Computed properties of Li2GeZrSe4 (P2/m)

The starting structure is a calculated one from the Alexandria database (agm004853521).

How was it computed?
Our DFT code relaxed the cell in r2SCAN, with our DFT code's soft PAW datasets, plane waves to 500 eV, Gaussian smearing of 0.1 eV. A copy was also relaxed with PBEsol (our DFT code) and the machine-learned potential MACE-MPA-0.

Computing times, on virtual CPUs of a shared AMD EPYC server
Method | k-points | One run
r2SCAN (our DFT code) | 6×10×6 | 74 s on 2 CPUs
r2SCAN (VASP) | 6×10×6 | not given
PBEsol (our DFT code) | 6×10×6 | 81 s on 1 CPU
r2SCAN+rVV10 (our DFT code) | 6×10×6 | 66 s on 1 CPU
HSE06 (our DFT code) | 2×3×2 | 33 s on 1 CPU
HSE06 (VASP) | 2×3×2 | not given
MACE-MPA-0 | n/a | under 1 s on 1 CPU
One run is the wall time to compute the 8-atom cell from scratch, at fixed geometry with those k-points, plus any analysis of its bands, orbitals and charges, which differs between methods. Semilocal runs correct the energies, forces and stresses of HSE06 (our DFT code) and HSE06 (VASP) for a coarse k-mesh, and a single run's time leaves them out.

The density of states is a broadened average over interpolated bands, and can be 20% or more from the value at the Fermi level itself.

Where are the atoms?
Monoclinic, P2/m (No. 10), with a = 6.703 Å, b = 3.897 Å, c = 6.857 Å, β = 109.0°
Li 1a (0, 0, 0), 1f (0, 1/2, 1/2)
Ge 1g (1/2, 0, 1/2)
Se 2m (0.741, 0, 0.242), 2n (0.257, 1/2, 0.243)
Zr 1e (1/2, 1/2, 0)

Li has 6 Se at 2.77 to 2.84 Å; Zr has 6 Se at 2.68 to 2.72 Å; Ge has 6 Se at 2.75 to 2.77 Å.

What does the calculation predict?
Property | r2SCAN | PBEsol | MACE-MPA-0
Formation energy (eV/atom) | −1.177 | −1.057 | −1.036
Bulk modulus (GPa) | n/a | 47 | 42
Density of states within 0.4 eV of E_F (states/eV per atom) | n/a | 0.12 | n/a
Shear modulus (GPa) | n/a | 31 | 25

What is known of its stability?
At 0 K, PBEsol finds no imaginary vibration at the zone centre.